Relaxed structures: Bi3As5Te6

Biaxial strain was applied to Bi3As5Te6 in the (001) plane. Positive strain is tensile. Indices refer to the conventional cell of the ordered crystal (Pm). On the hexagonal axes of the simpler crystal in which As and Bi aren't told apart, (001) is of the type {0001}. The atoms and the rest of the lattice relaxed, so that the only stress is the imposed one.

Bi3As5Te6 (Pm), relaxed in r2SCAN (VASP):
{"group": "Pm", "cell": {"a": 7.222, "b": 4.184, "c": 14.358, "beta": 100.87}, "sites": [["As", "1a", 0.1503, 0, 0.4484], ["As", "1a", 0.2846, 0, 0.8365], ["As", "1b", 0.2173, 0.5, 0.1679], ["As", "1b", 0.6415, 0.5, 0.4417], ["As", "1b", 0.781, 0.5, 0.8829], ["Bi", "1a", 0.716, 0, 0.1253], ["Bi", "1a", 0.8478, 0, 0.5434], ["Bi", "1b", 0.3541, 0.5, 0.5517], ["Te", "1a", 0.0045, 0, 0.9951], ["Te", "1a", 0.4162, 0, 0.2658], ["Te", "1a", 0.5872, 0, 0.7547], ["Te", "1b", 0.0751, 0.5, 0.7411], ["Te", "1b", 0.4885, 0.5, 0.9821], ["Te", "1b", 0.9359, 0.5, 0.2634]]}

Bi3As5Te6 (Pm), relaxed in N12 (VASP):
{"group": "Pm", "cell": {"a": 7.145, "b": 4.14, "c": 14.108, "beta": 100.93}, "sites": [["As", "1a", 0.1508, 0, 0.4461], ["As", "1a", 0.2851, 0, 0.837], ["As", "1b", 0.2154, 0.5, 0.1677], ["As", "1b", 0.6403, 0.5, 0.4395], ["As", "1b", 0.7816, 0.5, 0.8829], ["Bi", "1a", 0.7161, 0, 0.1264], ["Bi", "1a", 0.8481, 0, 0.5431], ["Bi", "1b", 0.3544, 0.5, 0.5523], ["Te", "1a", 0.0066, 0, 0.9952], ["Te", "1a", 0.4141, 0, 0.2667], ["Te", "1a", 0.5904, 0, 0.7554], ["Te", "1b", 0.0741, 0.5, 0.741], ["Te", "1b", 0.4861, 0.5, 0.9802], ["Te", "1b", 0.9368, 0.5, 0.2665]]}

Bi3As5Te6 (Pm), -2% biaxial strain in the (001) plane, relaxed in r2SCAN (VASP):
{"group": "Pm", "cell": {"a": 7.077, "b": 4.1, "c": 14.839, "beta": 100.56}, "sites": [["As", "1a", 0.1496, 0, 0.4491], ["As", "1a", 0.2818, 0, 0.8376], ["As", "1b", 0.2209, 0.5, 0.1677], ["As", "1b", 0.6406, 0.5, 0.4416], ["As", "1b", 0.7822, 0.5, 0.8852], ["Bi", "1a", 0.7144, 0, 0.1214], ["Bi", "1a", 0.8461, 0, 0.5429], ["Bi", "1b", 0.355, 0.5, 0.5505], ["Te", "1a", 0.0097, 0, 0.9975], ["Te", "1a", 0.421, 0, 0.265], ["Te", "1a", 0.5918, 0, 0.7602], ["Te", "1b", 0.071, 0.5, 0.7426], ["Te", "1b", 0.4837, 0.5, 0.9803], ["Te", "1b", 0.932, 0.5, 0.2583]]}

Bi3As5Te6 (Pm), -2% biaxial strain in the (001) plane, relaxed in PBEsol (VASP):
{"group": "Pm", "cell": {"a": 7.043, "b": 4.078, "c": 13.747, "beta": 100.21}, "sites": [["As", "1a", 0.1505, 0, 0.4415], ["As", "1a", 0.2848, 0, 0.8476], ["As", "1b", 0.2129, 0.5, 0.1578], ["As", "1b", 0.6399, 0.5, 0.4322], ["As", "1b", 0.7887, 0.5, 0.8744], ["Bi", "1a", 0.7145, 0, 0.1353], ["Bi", "1a", 0.8455, 0, 0.5443], ["Bi", "1b", 0.355, 0.5, 0.5535], ["Te", "1a", 0.0155, 0, 0.9961], ["Te", "1a", 0.4124, 0, 0.2706], ["Te", "1a", 0.5906, 0, 0.748], ["Te", "1b", 0.0711, 0.5, 0.7384], ["Te", "1b", 0.4812, 0.5, 0.9849], ["Te", "1b", 0.9374, 0.5, 0.2753]]}

Bi3As5Te6 (Pm), -2% biaxial strain in the (001) plane, relaxed in N12 (VASP):
{"group": "Pm", "cell": {"a": 7.001, "b": 4.057, "c": 14.517, "beta": 100.64}, "sites": [["As", "1a", 0.1513, 0, 0.4464], ["As", "1a", 0.2822, 0, 0.8364], ["As", "1b", 0.2174, 0.5, 0.1681], ["As", "1b", 0.6399, 0.5, 0.4385], ["As", "1b", 0.7824, 0.5, 0.8861], ["Bi", "1a", 0.7139, 0, 0.1234], ["Bi", "1a", 0.8471, 0, 0.5423], ["Bi", "1b", 0.3566, 0.5, 0.5512], ["Te", "1a", 0.0126, 0, 0.9985], ["Te", "1a", 0.4187, 0, 0.2668], ["Te", "1a", 0.5963, 0, 0.7602], ["Te", "1b", 0.0696, 0.5, 0.7405], ["Te", "1b", 0.4801, 0.5, 0.9786], ["Te", "1b", 0.9318, 0.5, 0.263]]}

Bi3As5Te6 (Pm), -1% biaxial strain in the (001) plane, relaxed in r2SCAN (VASP):
{"group": "Pm", "cell": {"a": 7.15, "b": 4.142, "c": 14.576, "beta": 100.7}, "sites": [["As", "1a", 0.1502, 0, 0.4485], ["As", "1a", 0.2833, 0, 0.8373], ["As", "1b", 0.2187, 0.5, 0.1676], ["As", "1b", 0.6412, 0.5, 0.4414], ["As", "1b", 0.7816, 0.5, 0.8839], ["Bi", "1a", 0.7153, 0, 0.1236], ["Bi", "1a", 0.8471, 0, 0.5431], ["Bi", "1b", 0.3547, 0.5, 0.5511], ["Te", "1a", 0.0072, 0, 0.9962], ["Te", "1a", 0.4183, 0, 0.2653], ["Te", "1a", 0.5894, 0, 0.7573], ["Te", "1b", 0.0729, 0.5, 0.742], ["Te", "1b", 0.4859, 0.5, 0.9814], ["Te", "1b", 0.9341, 0.5, 0.2612]]}

Bi3As5Te6 (Pm), -1% biaxial strain in the (001) plane, relaxed in PBEsol (VASP):
{"group": "Pm", "cell": {"a": 7.116, "b": 4.119, "c": 13.588, "beta": 100.37}, "sites": [["As", "1a", 0.1501, 0, 0.4417], ["As", "1a", 0.2849, 0, 0.8488], ["As", "1b", 0.213, 0.5, 0.1569], ["As", "1b", 0.6403, 0.5, 0.433], ["As", "1b", 0.7886, 0.5, 0.8725], ["Bi", "1a", 0.715, 0, 0.1363], ["Bi", "1a", 0.8459, 0, 0.5451], ["Bi", "1b", 0.3544, 0.5, 0.5538], ["Te", "1a", 0.0138, 0, 0.995], ["Te", "1a", 0.4109, 0, 0.2704], ["Te", "1a", 0.5887, 0, 0.7466], ["Te", "1b", 0.0723, 0.5, 0.7388], ["Te", "1b", 0.4826, 0.5, 0.9854], ["Te", "1b", 0.9394, 0.5, 0.2756]]}

Bi3As5Te6 (Pm), -1% biaxial strain in the (001) plane, relaxed in N12 (VASP):
{"group": "Pm", "cell": {"a": 7.072, "b": 4.098, "c": 14.294, "beta": 100.73}, "sites": [["As", "1a", 0.1508, 0, 0.4462], ["As", "1a", 0.284, 0, 0.8371], ["As", "1b", 0.2167, 0.5, 0.1679], ["As", "1b", 0.6399, 0.5, 0.4391], ["As", "1b", 0.7824, 0.5, 0.8841], ["Bi", "1a", 0.7153, 0, 0.1248], ["Bi", "1a", 0.8473, 0, 0.5428], ["Bi", "1b", 0.3549, 0.5, 0.5518], ["Te", "1a", 0.0096, 0, 0.9963], ["Te", "1a", 0.4165, 0, 0.2667], ["Te", "1a", 0.5931, 0, 0.7574], ["Te", "1b", 0.0718, 0.5, 0.7413], ["Te", "1b", 0.4833, 0.5, 0.9797], ["Te", "1b", 0.9344, 0.5, 0.2649]]}

Bi3As5Te6 (Pm), +1% biaxial strain in the (001) plane, relaxed in r2SCAN (VASP):
{"group": "Pm", "cell": {"a": 7.294, "b": 4.225, "c": 14.169, "beta": 101.09}, "sites": [["As", "1a", 0.1507, 0, 0.4483], ["As", "1a", 0.2853, 0, 0.8353], ["As", "1b", 0.2159, 0.5, 0.1683], ["As", "1b", 0.6421, 0.5, 0.4419], ["As", "1b", 0.7797, 0.5, 0.8824], ["Bi", "1a", 0.7166, 0, 0.127], ["Bi", "1a", 0.8488, 0, 0.5436], ["Bi", "1b", 0.3542, 0.5, 0.5522], ["Te", "1a", 0.0015, 0, 0.9944], ["Te", "1a", 0.4142, 0, 0.2663], ["Te", "1a", 0.5849, 0, 0.7525], ["Te", "1b", 0.0772, 0.5, 0.74], ["Te", "1b", 0.4911, 0.5, 0.9826], ["Te", "1b", 0.9378, 0.5, 0.2653]]}

Bi3As5Te6 (Pm), +1% biaxial strain in the (001) plane, relaxed in PBEsol (VASP):
{"group": "Pm", "cell": {"a": 7.259, "b": 4.203, "c": 13.297, "beta": 100.75}, "sites": [["As", "1a", 0.1496, 0, 0.4423], ["As", "1a", 0.2851, 0, 0.8506], ["As", "1b", 0.2133, 0.5, 0.1553], ["As", "1b", 0.6408, 0.5, 0.4341], ["As", "1b", 0.7886, 0.5, 0.8696], ["Bi", "1a", 0.7157, 0, 0.1382], ["Bi", "1a", 0.8462, 0, 0.5464], ["Bi", "1b", 0.3541, 0.5, 0.5542], ["Te", "1a", 0.0108, 0, 0.9938], ["Te", "1a", 0.4083, 0, 0.27], ["Te", "1a", 0.5859, 0, 0.7448], ["Te", "1b", 0.074, 0.5, 0.7391], ["Te", "1b", 0.4848, 0.5, 0.9859], ["Te", "1b", 0.9429, 0.5, 0.2757]]}

Bi3As5Te6 (Pm), +1% biaxial strain in the (001) plane, relaxed in N12 (VASP):
{"group": "Pm", "cell": {"a": 7.215, "b": 4.181, "c": 13.951, "beta": 101.18}, "sites": [["As", "1a", 0.1507, 0, 0.446], ["As", "1a", 0.2862, 0, 0.8363], ["As", "1b", 0.2144, 0.5, 0.168], ["As", "1b", 0.6406, 0.5, 0.4398], ["As", "1b", 0.7805, 0.5, 0.8824], ["Bi", "1a", 0.7168, 0, 0.1278], ["Bi", "1a", 0.8487, 0, 0.5432], ["Bi", "1b", 0.3542, 0.5, 0.5525], ["Te", "1a", 0.0032, 0, 0.9945], ["Te", "1a", 0.412, 0, 0.2669], ["Te", "1a", 0.588, 0, 0.7538], ["Te", "1b", 0.0769, 0.5, 0.7405], ["Te", "1b", 0.4891, 0.5, 0.9807], ["Te", "1b", 0.9388, 0.5, 0.2677]]}

Bi3As5Te6 (Pm), +2% biaxial strain in the (001) plane, relaxed in r2SCAN (VASP):
{"group": "Pm", "cell": {"a": 7.366, "b": 4.267, "c": 14.006, "beta": 101.33}, "sites": [["As", "1a", 0.1508, 0, 0.4482], ["As", "1a", 0.2865, 0, 0.8339], ["As", "1b", 0.2144, 0.5, 0.169], ["As", "1b", 0.6424, 0.5, 0.4421], ["As", "1b", 0.7785, 0.5, 0.8822], ["Bi", "1a", 0.7173, 0, 0.1285], ["Bi", "1a", 0.8495, 0, 0.5437], ["Bi", "1b", 0.3541, 0.5, 0.5525], ["Te", "1a", 0.4123, 0, 0.2667], ["Te", "1a", 0.5827, 0, 0.7505], ["Te", "1a", 0.9981, 0, 0.9939], ["Te", "1b", 0.0798, 0.5, 0.7388], ["Te", "1b", 0.4939, 0.5, 0.9831], ["Te", "1b", 0.9396, 0.5, 0.2669]]}

Bi3As5Te6 (Pm), +2% biaxial strain in the (001) plane, relaxed in PBEsol (VASP):
{"group": "Pm", "cell": {"a": 7.331, "b": 4.244, "c": 13.162, "beta": 100.97}, "sites": [["As", "1a", 0.1494, 0, 0.4426], ["As", "1a", 0.2853, 0, 0.8511], ["As", "1b", 0.2134, 0.5, 0.1549], ["As", "1b", 0.6408, 0.5, 0.4346], ["As", "1b", 0.7887, 0.5, 0.8686], ["Bi", "1a", 0.716, 0, 0.1388], ["Bi", "1a", 0.8462, 0, 0.5468], ["Bi", "1b", 0.354, 0.5, 0.5544], ["Te", "1a", 0.0094, 0, 0.9933], ["Te", "1a", 0.4072, 0, 0.2699], ["Te", "1a", 0.5848, 0, 0.7441], ["Te", "1b", 0.0747, 0.5, 0.7392], ["Te", "1b", 0.4859, 0.5, 0.986], ["Te", "1b", 0.9444, 0.5, 0.2756]]}

Bi3As5Te6 (Pm), +2% biaxial strain in the (001) plane, relaxed in N12 (VASP):
{"group": "Pm", "cell": {"a": 7.287, "b": 4.223, "c": 13.805, "beta": 101.42}, "sites": [["As", "1a", 0.1507, 0, 0.446], ["As", "1a", 0.2871, 0, 0.8354], ["As", "1b", 0.2134, 0.5, 0.1684], ["As", "1b", 0.6411, 0.5, 0.4402], ["As", "1b", 0.7791, 0.5, 0.882], ["Bi", "1a", 0.7176, 0, 0.1291], ["Bi", "1a", 0.8494, 0, 0.5432], ["Bi", "1b", 0.3542, 0.5, 0.5527], ["Te", "1a", 0.41, 0, 0.267], ["Te", "1a", 0.5853, 0, 0.7522], ["Te", "1a", 0.9993, 0, 0.9938], ["Te", "1b", 0.0799, 0.5, 0.7398], ["Te", "1b", 0.4922, 0.5, 0.9812], ["Te", "1b", 0.9408, 0.5, 0.2689]]}

Bi3As5Te6 (Pm), +2% biaxial strain in the (001) plane, other dimensions held, relaxed in r2SCAN (VASP):
{"group": "Pm", "cell": {"a": 7.366, "b": 4.267, "c": 14.368, "beta": 101.04}, "sites": [["As", "1a", 0.1507, 0, 0.45], ["As", "1a", 0.2861, 0, 0.8336], ["As", "1b", 0.216, 0.5, 0.1687], ["As", "1b", 0.6431, 0.5, 0.4443], ["As", "1b", 0.777, 0.5, 0.8844], ["Bi", "1a", 0.7174, 0, 0.1251], ["Bi", "1a", 0.8488, 0, 0.5436], ["Bi", "1b", 0.3533, 0.5, 0.5516], ["Te", "1a", 0.4118, 0, 0.2636], ["Te", "1a", 0.5848, 0, 0.7551], ["Te", "1a", 0.9969, 0, 0.994], ["Te", "1b", 0.0821, 0.5, 0.7412], ["Te", "1b", 0.4944, 0.5, 0.9831], ["Te", "1b", 0.9376, 0.5, 0.2618]]}

Bi3As5Te6 (Pm), +2% biaxial strain in the (001) plane, other dimensions held, relaxed in PBEsol (VASP):
{"group": "Pm", "cell": {"a": 7.331, "b": 4.244, "c": 13.45, "beta": 100.76}, "sites": [["As", "1a", 0.1495, 0, 0.4429], ["As", "1a", 0.2866, 0, 0.8493], ["As", "1b", 0.2125, 0.5, 0.1572], ["As", "1b", 0.6412, 0.5, 0.4361], ["As", "1b", 0.7877, 0.5, 0.8715], ["Bi", "1a", 0.7158, 0, 0.1362], ["Bi", "1a", 0.8466, 0, 0.5455], ["Bi", "1b", 0.3529, 0.5, 0.5532], ["Te", "1a", 0.0081, 0, 0.9935], ["Te", "1a", 0.4072, 0, 0.2681], ["Te", "1a", 0.5856, 0, 0.7469], ["Te", "1b", 0.0766, 0.5, 0.7413], ["Te", "1b", 0.4878, 0.5, 0.9853], ["Te", "1b", 0.942, 0.5, 0.2732]]}

Bi3As5Te6 (Pm), +2% biaxial strain in the (001) plane, other dimensions held, relaxed in N12 (VASP):
{"group": "Pm", "cell": {"a": 7.287, "b": 4.223, "c": 14.12, "beta": 101.16}, "sites": [["As", "1a", 0.1508, 0, 0.4478], ["As", "1a", 0.2865, 0, 0.8347], ["As", "1b", 0.2144, 0.5, 0.1684], ["As", "1b", 0.6416, 0.5, 0.4425], ["As", "1b", 0.7782, 0.5, 0.8837], ["Bi", "1a", 0.7175, 0, 0.1262], ["Bi", "1a", 0.8491, 0, 0.5434], ["Bi", "1b", 0.3532, 0.5, 0.5523], ["Te", "1a", 0.41, 0, 0.2644], ["Te", "1a", 0.5869, 0, 0.7557], ["Te", "1a", 0.9982, 0, 0.9939], ["Te", "1b", 0.0816, 0.5, 0.7414], ["Te", "1b", 0.4931, 0.5, 0.9811], ["Te", "1b", 0.9388, 0.5, 0.2646]]}
